HgSbAs (R3m)

The starting structure is a calculated one from the Alexandria database (agm001048031).

The geometry is from rev-vdW-DF2 (VASP, 450 eV cutoff) under symmetry constraints. Single-point runs followed with the hybrid HSE06+D3(BJ) (VASP) and the hybrid HSE12s (VASP).

Computing times, on virtual CPUs of a shared Intel Xeon server
Method | k-points | One run
rev-vdW-DF2 (VASP) | 11×11×11 | 56 s on 1 CPU
TM (VASP) | 11×11×11 | 2.3 min on 1 CPU
r2SCAN+D3(BJ) (VASP) | 11×11×11 | 2.7 min on 1 CPU
HSE12s (VASP) | 10×10×10 | 13 min on 16 CPUs
HSE06+D3(BJ) (VASP) | 10×10×10 | 11 min on 16 CPUs
RPA@r2SCAN (VASP) | n/a | 59 min on 16 CPUs
One run is the wall time to compute the 3-atom cell from scratch, at fixed geometry with those k-points, plus any analysis of its bands, orbitals and charges, which differs between methods. HSE12s (VASP) takes its exact exchange from every second k-point along each axis. HSE06+D3(BJ) (VASP) takes its exact exchange from every second k-point along each axis. The RPA's time for a cell covers about twenty starts of its program, on the primitive cell and several k-meshes, which count as one run.

The Fermi velocity is from interpolated bands, which at times puts it 10 to 20% too low. HSE06+D3(BJ) tends to make a metal's bands too wide and its moments too large, so a GGA is often nearer to measurement. HSE12s tends to make a metal's bands too wide and its moments too large, so a GGA is often nearer to measurement. HSE12s is a refit of the screened hybrid HSE06, with more exact exchange of half the range. The density of states is a broadened average over interpolated bands, and can be 20% or more from the value at the Fermi level itself.

The crystal is trigonal (R3m). Its primitive cell in extended XYZ format, in Å:
3
Lattice="1.957 3.3896 0 -1.957 3.3896 0 0 -2.2598 6.5026" pbc="T T T"
As 0 4.52 2.4
Sb 0 2.26 3.923
Hg 0 0 0.049

In rev-vdW-DF2 another structure, of space group P3m1, lies 13 meV/atom lower. The RPA's numerical error is about 5 meV per atom in a crystal with a clear gap and 15 in one without, or at times three times that, so it doesn't resolve smaller differences. In RPA@r2SCAN (VASP), at the rev-vdW-DF2 geometry and so with some strain energy, this crystal's formation energy from the elements is 0.068 eV/atom, and another structure, of space group P3m1, lies 18 meV/atom higher.

Property | rev-vdW-DF2 | HSE06+D3(BJ) | HSE12s
Formation energy (eV/atom) | 0.060 | n/a | n/a
Volume per atom (Å³) | 28.76 | n/a | n/a
Density of states at E_F (states/eV per atom) | 0.23 | 0.17 | 0.19
Mean Fermi velocity (10⁵ m/s) | 6.3 | 7.1 | 7.0

It has no band gap in rev-vdW-DF2. It has none in HSE12s or HSE06+D3(BJ) either.